Relaxed structures: Ti2CdPb

The Cd and Pb atoms of Ti2CdPb were arranged in different patterns on the sites that they share. All patterns used one cell of 16 atoms with 8 of these sites, and the atoms and the lattice relaxed.

Ti2CdPb (P4/mmm), relaxed in PBE:
{"group": "P4/mmm", "cell": {"a": 4.301, "c": 4.27}, "sites": [["Cd", "1c", 0.5, 0.5, 0], ["Pb", "1a", 0, 0, 0], ["Ti", "2e", 0, 0.5, 0.5]]}
